Relaxed structures: MgHg6Te7

In MgHg6Te7, one Te atom in 21 (site 7 of 7) was replaced by As or Se. All runs used one cell of 42 atoms, in which the atoms and the lattice relaxed.

MgHg6Te7 (Cm), relaxed in vdW-DF3-opt1 (Quantum ESPRESSO):
{"group": "Cm", "cell": {"a": 8.027, "b": 4.632, "c": 26.539, "beta": 95.79}, "sites": [["Hg", "2a", 0.0009, 0, 0.0025], ["Hg", "2a", 0.0718, 0.5, 0.7148], ["Hg", "2a", 0.1425, 0, 0.4271], ["Hg", "2a", 0.2861, 0, 0.8585], ["Hg", "2a", 0.357, 0.5, 0.5709], ["Hg", "2a", 0.4281, 0, 0.2838], ["Mg", "2a", 0.2139, 0.5, 0.1418], ["Te", "2a", 0.0367, 0, 0.1106], ["Te", "2a", 0.1072, 0.5, 0.8222], ["Te", "2a", 0.1781, 0, 0.5347], ["Te", "2a", 0.2493, 0.5, 0.2477], ["Te", "2a", 0.3219, 0, 0.9659], ["Te", "2a", 0.3928, 0.5, 0.6784], ["Te", "2a", 0.4637, 0, 0.3911]]}

MgHg6Te7 (Cm), relaxed in HSE06 (our DFT code):
{"group": "Cm", "cell": {"a": 8.024, "b": 4.632, "c": 26.517, "beta": 95.79}, "sites": [["Hg", "2a", 0.0718, 0.5, 0.7157], ["Hg", "2a", 0.143, 0, 0.429], ["Hg", "2a", 0.214, 0.5, 0.1421], ["Hg", "2a", 0.3575, 0.5, 0.5726], ["Hg", "2a", 0.4285, 0, 0.2856], ["Hg", "2a", 0.4995, 0.5, 0.9985], ["Mg", "2a", 0.2861, 0, 0.8582], ["Te", "2a", 0.0361, 0.5, 0.6083], ["Te", "2a", 0.1071, 0, 0.3212], ["Te", "2a", 0.1782, 0.5, 0.0342], ["Te", "2a", 0.2506, 0, 0.7519], ["Te", "2a", 0.3216, 0.5, 0.4648], ["Te", "2a", 0.3926, 0, 0.1776], ["Te", "2a", 0.4635, 0.5, 0.8903]]}

MgHg6Te7 (Cm), relaxed in CAM-B3LYP (our DFT code):
{"group": "Cm", "cell": {"a": 8.035, "b": 4.638, "c": 26.556, "beta": 95.79}, "sites": [["Hg", "2a", 0.0005, 0, 0.0017], ["Hg", "2a", 0.0715, 0.5, 0.7145], ["Hg", "2a", 0.1425, 0, 0.4274], ["Hg", "2a", 0.286, 0, 0.858], ["Hg", "2a", 0.3571, 0.5, 0.571], ["Hg", "2a", 0.4282, 0, 0.2842], ["Mg", "2a", 0.2139, 0.5, 0.1417], ["Te", "2a", 0.0365, 0, 0.1097], ["Te", "2a", 0.1074, 0.5, 0.8224], ["Te", "2a", 0.1784, 0, 0.5352], ["Te", "2a", 0.2493, 0.5, 0.2478], ["Te", "2a", 0.3218, 0, 0.9659], ["Te", "2a", 0.3929, 0.5, 0.6789], ["Te", "2a", 0.4639, 0, 0.3916]]}

MgHg6Te7 (Cm), relaxed in PBEsol+D3 (SIESTA):
{"group": "Cm", "cell": {"a": 7.922, "b": 4.572, "c": 26.172, "beta": 95.79}, "sites": [["Hg", "2a", 0.072, 0.5, 0.716], ["Hg", "2a", 0.1431, 0, 0.4291], ["Hg", "2a", 0.2143, 0.5, 0.142], ["Hg", "2a", 0.3576, 0.5, 0.5727], ["Hg", "2a", 0.4285, 0, 0.2856], ["Hg", "2a", 0.4995, 0.5, 0.9981], ["Mg", "2a", 0.285, 0, 0.8576], ["Te", "2a", 0.0363, 0.5, 0.6083], ["Te", "2a", 0.1073, 0, 0.3216], ["Te", "2a", 0.1784, 0.5, 0.0346], ["Te", "2a", 0.2505, 0, 0.7511], ["Te", "2a", 0.3219, 0.5, 0.4651], ["Te", "2a", 0.393, 0, 0.1781], ["Te", "2a", 0.4626, 0.5, 0.8902]]}

As substituting for Te (site 7 of 7) in MgHg6Te7 (Cm), 1 in 21, relaxed in r2SCAN (our DFT code):
42
Lattice="-6.9295 4.0002 0.0038 -6.93 -4.0011 0.0077 2.2882 1.3211 26.3681" pbc="T T T"
Hg -6.755 -3.9 0.086
Hg -4.623 -0.215 0.078
Hg -9.427 0.104 0.081
As -4.624 -2.669 0.89
Te -6.932 1.331 0.856
Te -2.313 1.332 0.852
Hg -4.627 -2.671 3.455
Hg -6.935 1.329 3.671
Hg -2.316 1.33 3.667
Te -6.911 -1.351 4.645
Te -2.34 -1.351 4.64
Te -4.625 2.692 4.642
Hg -2.317 -1.338 7.447
Hg -4.628 2.662 7.448
Hg -6.938 -1.339 7.452
Te -9.248 -0.005 8.461
Te -4.628 -0.005 8.457
Te -0.008 -0.005 8.454
Hg -9.248 -0.008 11.281
Hg -4.63 -0.004 11.277
Hg -0.013 -0.007 11.275
Te -4.631 -2.673 12.267
Te -6.94 1.327 12.273
Te -2.321 1.327 12.269
Hg -4.631 -2.674 15.104
Hg -6.942 1.327 15.112
Hg -2.322 1.325 15.108
Te -6.94 -1.341 16.077
Te -2.323 -1.341 16.077
Te -4.631 2.661 16.074
Hg -6.942 -1.342 18.928
Hg -2.324 -1.342 18.93
Hg -4.633 2.66 18.924
Te -9.252 -0.01 19.878
Te -4.634 -0.007 19.875
Te -0.012 -0.007 19.871
Mg -9.255 -0.003 22.715
Mg -4.629 -0.012 22.711
Mg -0.02 -0.012 22.709
Te -4.637 -2.677 23.536
Te -6.941 1.323 23.535
Te -2.324 1.328 23.531

As substituting for Te (site 7 of 7) in MgHg6Te7 (Cm), 1 in 21, relaxed in PBEsol (our DFT code):
42
Lattice="-6.8707 3.9647 0.0047 -6.8726 -3.9679 0.0094 2.2641 1.3072 26.131" pbc="T T T"
Hg -6.706 -3.872 0.093
Hg -4.582 -0.202 0.086
Hg -9.337 0.097 0.091
As -4.584 -2.647 0.9
Te -6.872 1.319 0.857
Te -2.292 1.322 0.852
Hg -4.588 -2.649 3.459
Hg -6.876 1.318 3.65
Hg -2.295 1.319 3.645
Te -6.853 -1.34 4.608
Te -2.32 -1.34 4.601
Te -4.586 2.668 4.603
Hg -6.88 -1.328 7.394
Hg -2.299 -1.327 7.388
Hg -4.589 2.638 7.389
Te -9.17 -0.007 8.385
Te -4.589 -0.006 8.38
Te -0.009 -0.005 8.375
Hg -9.173 -0.01 11.182
Hg -4.593 -0.007 11.178
Hg -0.013 -0.008 11.174
Te -4.594 -2.652 12.154
Te -6.884 1.313 12.157
Te -2.303 1.315 12.152
Hg -4.596 -2.654 14.966
Hg -6.887 1.312 14.97
Hg -2.305 1.312 14.965
Te -6.886 -1.333 15.925
Te -2.306 -1.332 15.923
Te -4.595 2.635 15.92
Hg -6.89 -1.335 18.747
Hg -2.31 -1.333 18.747
Hg -4.599 2.633 18.742
Te -9.18 -0.014 19.682
Te -4.601 -0.011 19.677
Te -0.017 -0.01 19.674
Mg -9.184 -0.007 22.506
Mg -4.596 -0.018 22.502
Mg -0.029 -0.017 22.498
Te -4.607 -2.66 23.343
Te -6.888 1.305 23.343
Te -2.312 1.315 23.338

As substituting for Te (site 7 of 7) in MgHg6Te7 (Cm), 1 in 21, relaxed in vdW-DF3-opt1 (Quantum ESPRESSO):
42
Lattice="-6.9186 3.9925 0.005 -6.9203 -3.9954 0.0099 2.2786 1.3156 26.3095" pbc="T T T"
Hg -6.754 -3.899 0.073
Hg -4.615 -0.207 0.065
Hg -9.405 0.099 0.07
Te -6.921 1.327 0.845
Te -2.309 1.331 0.84
As -4.618 -2.666 0.885
Hg -4.622 -2.668 3.459
Hg -6.926 1.326 3.661
Hg -2.313 1.327 3.656
Te -6.9 -1.352 4.63
Te -2.34 -1.351 4.623
Te -4.619 2.688 4.625
Hg -6.932 -1.338 7.438
Hg -2.315 -1.336 7.432
Hg -4.623 2.654 7.433
Te -9.237 -0.007 8.443
Te -4.623 -0.008 8.438
Te -0.009 -0.005 8.434
Hg -9.237 -0.011 11.262
Hg -4.626 -0.006 11.257
Hg -0.015 -0.009 11.253
Te -4.627 -2.671 12.246
Te -2.32 1.323 12.247
Te -6.933 1.322 12.252
Hg -4.628 -2.672 15.079
Hg -6.936 1.322 15.086
Hg -2.321 1.321 15.081
Te -4.627 2.654 16.048
Te -6.934 -1.342 16.053
Te -2.323 -1.341 16.052
Hg -6.937 -1.343 18.896
Hg -2.325 -1.342 18.897
Hg -4.63 2.652 18.891
Te -9.243 -0.014 19.846
Te -4.632 -0.01 19.841
Te -0.016 -0.009 19.837
Mg -9.247 -0.006 22.668
Mg -4.627 -0.017 22.663
Mg -0.029 -0.017 22.66
Te -4.639 -2.678 23.474
Te -6.935 1.315 23.474
Te -2.327 1.325 23.469

As substituting for Te (site 7 of 7) in MgHg6Te7 (Cm), 1 in 21, relaxed in HSE06 (our DFT code):
42
Lattice="-6.9034 3.9853 0.0004 -6.9037 -3.9859 0.0008 2.2993 1.3275 26.3895" pbc="T T T"
Hg -6.724 -3.882 0.059
Hg -4.602 -0.21 0.058
Hg -9.386 0.105 0.058
As -4.604 -2.658 0.903
Te -6.905 1.327 0.869
Te -2.303 1.328 0.869
Hg -4.604 -2.658 3.462
Hg -6.905 1.328 3.672
Hg -2.302 1.328 3.672
Te -6.882 -1.343 4.653
Te -2.326 -1.343 4.652
Te -4.604 2.683 4.653
Hg -6.904 -1.33 7.457
Hg -2.304 -1.33 7.456
Hg -4.604 2.657 7.456
Te -9.205 -0.002 8.462
Te -4.604 0 8.461
Te -0.003 -0.001 8.461
Hg -9.204 -0.001 11.286
Hg -4.603 0.001 11.285
Hg -0.002 -0.001 11.285
Te -4.603 -2.658 12.269
Te -6.904 1.328 12.272
Te -2.302 1.328 12.272
Hg -4.602 -2.657 15.108
Hg -6.904 1.328 15.113
Hg -2.301 1.328 15.112
Te -6.903 -1.329 16.078
Te -2.302 -1.329 16.079
Te -4.603 2.657 16.078
Hg -6.903 -1.329 18.922
Hg -2.301 -1.329 18.924
Hg -4.602 2.657 18.921
Te -9.205 -0.001 19.888
Te -4.603 0 19.887
Te 0.001 0 19.887
Mg -9.206 0.007 22.712
Mg -4.597 -0.005 22.711
Mg -0.009 -0.005 22.71
Te -4.608 -2.661 23.564
Te -6.901 1.325 23.564
Te -2.303 1.332 23.564

As substituting for Te (site 7 of 7) in MgHg6Te7 (Cm), 1 in 21, relaxed in PBEsol+D3 (SIESTA):
42
Lattice="-6.8313 3.9419 0.0042 -6.8331 -3.9451 0.0084 2.2537 1.3012 25.9085" pbc="T T T"
Hg -6.661 -3.846 0.076
Hg -4.557 -0.203 0.072
Hg -9.285 0.096 0.077
Te -6.833 1.313 0.828
Te -2.278 1.313 0.824
As -4.556 -2.63 0.896
Hg -4.565 -2.636 3.447
Hg -6.837 1.31 3.606
Hg -2.282 1.311 3.602
Te -2.306 -1.331 4.549
Te -6.815 -1.331 4.556
Te -4.559 2.65 4.552
Hg -6.835 -1.324 7.334
Hg -2.291 -1.323 7.327
Hg -4.562 2.63 7.33
Te -9.114 -0.008 8.306
Te -4.562 -0.002 8.302
Te -0.011 -0.006 8.298
Hg -9.119 -0.009 11.095
Hg -4.565 -0.006 11.091
Hg -0.012 -0.007 11.088
Te -4.566 -2.636 12.049
Te -2.288 1.308 12.049
Te -6.843 1.306 12.053
Hg -4.57 -2.639 14.849
Hg -2.293 1.306 14.849
Hg -6.847 1.304 14.853
Te -6.847 -1.325 15.796
Te -2.293 -1.324 15.791
Te -4.569 2.62 15.792
Hg -6.848 -1.326 18.607
Hg -2.294 -1.324 18.601
Hg -4.57 2.62 18.603
Te -9.125 -0.012 19.518
Te -4.571 -0.01 19.514
Te -0.016 -0.009 19.511
Mg -9.127 0.009 22.312
Mg -4.554 -0.021 22.308
Mg -0.038 -0.022 22.306
Te -4.587 -2.648 23.136
Te -6.835 1.294 23.137
Te -2.295 1.32 23.133

Se substituting for Te (site 7 of 7) in MgHg6Te7 (Cm), 1 in 21, relaxed in r2SCAN (our DFT code):
42
Lattice="-6.9421 4.0077 -0.0003 -6.9425 -4.0082 -0.0005 2.3156 1.3369 26.3983" pbc="T T T"
Hg -6.86 -3.961 0.008
Hg -4.628 -0.095 0.008
Hg -9.339 0.047 0.008
Se -4.629 -2.672 0.886
Te -6.943 1.336 0.901
Te -2.314 1.335 0.901
Hg -4.629 -2.672 3.585
Hg -6.943 1.335 3.733
Hg -2.315 1.335 3.733
Te -6.921 -1.35 4.65
Te -2.337 -1.35 4.651
Te -4.629 2.697 4.65
Hg -6.919 -1.348 7.488
Hg -2.335 -1.348 7.49
Hg -4.627 2.698 7.488
Te -9.241 -0.008 8.462
Te -4.628 0.017 8.462
Te -0.013 -0.008 8.462
Hg -9.253 -0.002 11.302
Hg -4.628 0.003 11.302
Hg -0.002 -0.001 11.302
Te -4.628 -2.672 12.266
Te -6.943 1.336 12.276
Te -2.314 1.335 12.276
Hg -4.622 -2.669 15.11
Hg -6.946 1.339 15.12
Hg -2.313 1.331 15.121
Te -6.94 -1.337 16.072
Te -2.315 -1.336 16.089
Te -4.627 2.674 16.072
Hg -6.939 -1.336 18.909
Hg -2.313 -1.336 18.935
Hg -4.626 2.674 18.909
Te -9.254 -0.006 19.88
Te -4.632 0.005 19.88
Te 0.006 0.003 19.881
Mg -9.255 -0.009 22.691
Mg -4.635 0.005 22.691
Mg 0.009 0.005 22.691
Te -4.613 -2.664 23.538
Te -6.955 1.344 23.539
Te -2.313 1.321 23.539

Se substituting for Te (site 7 of 7) in MgHg6Te7 (Cm), 1 in 21, relaxed in PBEsol (our DFT code):
42
Lattice="-6.881 3.9708 0.0002 -6.8827 -3.9737 0.0003 2.2933 1.3241 26.1624" pbc="T T T"
Hg -6.799 -3.925 0.022
Hg -4.588 -0.097 0.022
Hg -9.259 0.046 0.022
Se -4.589 -2.649 0.895
Te -6.882 1.323 0.901
Te -2.294 1.323 0.901
Hg -4.588 -2.649 3.57
Hg -6.882 1.323 3.705
Hg -2.293 1.323 3.705
Te -6.862 -1.338 4.615
Te -2.316 -1.337 4.616
Te -4.588 2.67 4.615
Hg -6.863 -1.335 7.425
Hg -2.311 -1.334 7.427
Hg -4.586 2.669 7.425
Te -9.164 -0.009 8.387
Te -4.588 0.013 8.387
Te -0.012 -0.007 8.386
Hg -9.173 -0.005 11.2
Hg -4.589 0.003 11.2
Hg -0.002 -0.001 11.199
Te -4.588 -2.649 12.151
Te -6.884 1.323 12.162
Te -2.295 1.322 12.161
Hg -4.584 -2.646 14.968
Hg -6.886 1.325 14.979
Hg -2.293 1.319 14.978
Te -6.881 -1.327 15.918
Te -2.296 -1.326 15.936
Te -4.588 2.649 15.918
Hg -6.881 -1.326 18.729
Hg -4.588 2.648 18.728
Hg -2.296 -1.325 18.754
Te -9.176 -0.009 19.685
Te -4.594 0.002 19.684
Te 0.003 0.002 19.684
Mg -9.177 -0.014 22.484
Mg -4.599 0.004 22.484
Mg 0.008 0.005 22.484
Te -4.576 -2.642 23.347
Te -6.898 1.33 23.347
Te -2.296 1.305 23.347

Se substituting for Te (site 7 of 7) in MgHg6Te7 (Cm), 1 in 21, relaxed in vdW-DF3-opt1 (Quantum ESPRESSO):
42
Lattice="-6.9288 3.9988 0 -6.9302 -4.0011 0 2.3102 1.3338 26.3348" pbc="T T T"
Hg -6.844 -3.952 0.001
Hg -4.619 -0.099 0.001
Hg -9.324 0.048 0.001
Se -4.62 -2.668 0.875
Te -6.93 1.332 0.894
Te -2.31 1.332 0.894
Hg -4.62 -2.667 3.561
Hg -6.93 1.332 3.722
Hg -2.31 1.332 3.722
Te -6.906 -1.35 4.635
Te -2.337 -1.349 4.637
Te -4.621 2.694 4.635
Hg -6.904 -1.348 7.467
Hg -2.333 -1.347 7.469
Hg -4.618 2.695 7.467
Te -9.222 -0.011 8.441
Te -4.62 0.019 8.441
Te -0.016 -0.009 8.441
Hg -9.235 -0.005 11.276
Hg -4.62 0.004 11.276
Hg -0.002 -0.001 11.276
Te -4.62 -2.667 12.237
Te -6.931 1.333 12.252
Te -2.31 1.331 12.252
Hg -4.613 -2.663 15.075
Hg -6.934 1.336 15.091
Hg -2.309 1.327 15.091
Te -6.927 -1.336 16.039
Te -4.619 2.669 16.039
Te -2.312 -1.335 16.062
Hg -6.927 -1.335 18.869
Hg -2.311 -1.334 18.902
Hg -4.618 2.669 18.869
Te -9.238 -0.009 19.842
Te -4.626 0.005 19.842
Te 0.005 0.003 19.842
Mg -9.24 -0.012 22.64
Mg -4.629 0.004 22.64
Mg 0.008 0.005 22.64
Te -4.607 -2.66 23.472
Te -6.944 1.34 23.473
Te -2.31 1.317 23.473

Se substituting for Te (site 7 of 7) in MgHg6Te7 (Cm), 1 in 21, relaxed in HSE06 (our DFT code):
42
Lattice="-6.928 3.9998 -0.0001 -6.9281 -3.9999 -0.0001 2.3097 1.3335 26.3183" pbc="T T T"
Hg -6.846 -3.952 0.012
Hg -4.619 -0.095 0.012
Hg -9.32 0.047 0.012
Se -4.619 -2.667 0.892
Te -6.929 1.333 0.897
Te -2.31 1.333 0.897
Hg -4.619 -2.667 3.618
Hg -6.928 1.333 3.739
Hg -2.309 1.333 3.739
Te -6.91 -1.344 4.633
Te -2.328 -1.344 4.633
Te -4.619 2.687 4.633
Hg -6.907 -1.345 7.482
Hg -2.33 -1.345 7.483
Hg -4.618 2.691 7.482
Te -9.224 -0.008 8.428
Te -4.619 0.015 8.428
Te -0.013 -0.007 8.428
Hg -9.235 -0.001 11.273
Hg -4.618 0.002 11.273
Hg -0.001 -0.001 11.273
Te -4.618 -2.666 12.219
Te -6.928 1.333 12.226
Te -2.309 1.333 12.226
Hg -4.615 -2.665 15.062
Hg -6.93 1.335 15.069
Hg -2.309 1.33 15.069
Te -6.927 -1.334 16.013
Te -2.31 -1.334 16.024
Te -4.618 2.668 16.013
Hg -6.926 -1.333 18.845
Hg -4.618 2.668 18.845
Hg -2.309 -1.333 18.864
Te -9.236 -0.004 19.813
Te -4.622 0.003 19.814
Te 0.004 0.002 19.814
Mg -9.237 -0.009 22.619
Mg -4.626 0.004 22.619
Mg 0.007 0.004 22.619
Te -4.605 -2.659 23.476
Te -6.942 1.341 23.476
Te -2.309 1.317 23.476

Se substituting for Te (site 7 of 7) in MgHg6Te7 (Cm), 1 in 21, relaxed in CAM-B3LYP (our DFT code):
42
Lattice="-6.9389 4.0059 -0.0001 -6.9391 -4.0063 -0.0001 2.3134 1.3356 26.3506" pbc="T T T"
Hg -6.859 -3.96 0.004
Hg -4.626 -0.092 0.004
Hg -9.332 0.046 0.004
Se -4.627 -2.671 0.892
Te -6.94 1.335 0.893
Te -2.314 1.335 0.893
Hg -4.626 -2.671 3.631
Hg -6.939 1.335 3.737
Hg -2.313 1.335 3.737
Te -6.923 -1.345 4.637
Te -2.329 -1.345 4.637
Te -4.626 2.689 4.637
Hg -6.92 -1.347 7.491
Hg -2.332 -1.346 7.491
Hg -4.626 2.693 7.491
Te -9.241 -0.007 8.438
Te -4.626 0.013 8.438
Te -0.011 -0.007 8.438
Hg -9.25 0 11.288
Hg -4.625 0.001 11.288
Hg -0.001 0 11.288
Te -4.626 -2.671 12.236
Te -6.939 1.335 12.24
Te -2.313 1.335 12.241
Hg -4.623 -2.669 15.085
Hg -6.941 1.337 15.089
Hg -2.312 1.333 15.089
Te -6.938 -1.336 16.036
Te -2.313 -1.336 16.045
Te -4.626 2.671 16.036
Hg -6.937 -1.335 18.872
Hg -2.312 -1.335 18.888
Hg -4.625 2.672 18.872
Te -9.251 -0.004 19.846
Te -4.629 0.003 19.847
Te 0.004 0.002 19.847
Mg -9.252 -0.008 22.647
Mg -4.633 0.004 22.647
Mg 0.006 0.004 22.647
Te -4.612 -2.663 23.501
Te -6.953 1.343 23.501
Te -2.313 1.319 23.501

Se substituting for Te (site 7 of 7) in MgHg6Te7 (Cm), 1 in 21, relaxed in PBEsol+D3 (SIESTA):
42
Lattice="-6.8387 3.9466 0.0001 -6.8402 -3.9492 0.0001 2.2798 1.3162 25.9755" pbc="T T T"
Hg -6.757 -3.901 0.018
Hg -4.56 -0.098 0.018
Hg -9.204 0.047 0.018
Se -4.561 -2.633 0.871
Te -6.84 1.314 0.892
Te -2.28 1.315 0.892
Hg -4.559 -2.632 3.524
Hg -6.839 1.315 3.682
Hg -2.279 1.315 3.682
Te -6.813 -1.332 4.577
Te -2.307 -1.332 4.578
Te -4.559 2.661 4.577
Hg -6.819 -1.33 7.372
Hg -2.301 -1.329 7.374
Hg -4.559 2.655 7.372
Te -9.104 -0.012 8.325
Te -4.561 0.017 8.325
Te -0.016 -0.009 8.326
Hg -9.114 -0.007 11.122
Hg -4.561 0.006 11.122
Hg -0.003 -0.002 11.122
Te -4.559 -2.632 12.059
Te -6.842 1.315 12.079
Te -2.28 1.313 12.079
Hg -4.551 -2.628 14.857
Hg -6.848 1.32 14.881
Hg -2.28 1.305 14.881
Te -6.837 -1.32 15.802
Te -2.285 -1.319 15.838
Te -4.56 2.635 15.802
Hg -6.84 -1.321 18.602
Hg -4.562 2.632 18.602
Hg -2.286 -1.32 18.65
Te -9.121 -0.015 19.543
Te -4.572 0.004 19.543
Te 0.004 0.002 19.544
Mg -9.115 -0.008 22.32
Mg -4.563 0.006 22.32
Mg 0.012 0.007 22.32
Te -4.544 -2.624 23.178
Te -6.848 1.324 23.178
Te -2.276 1.303 23.178
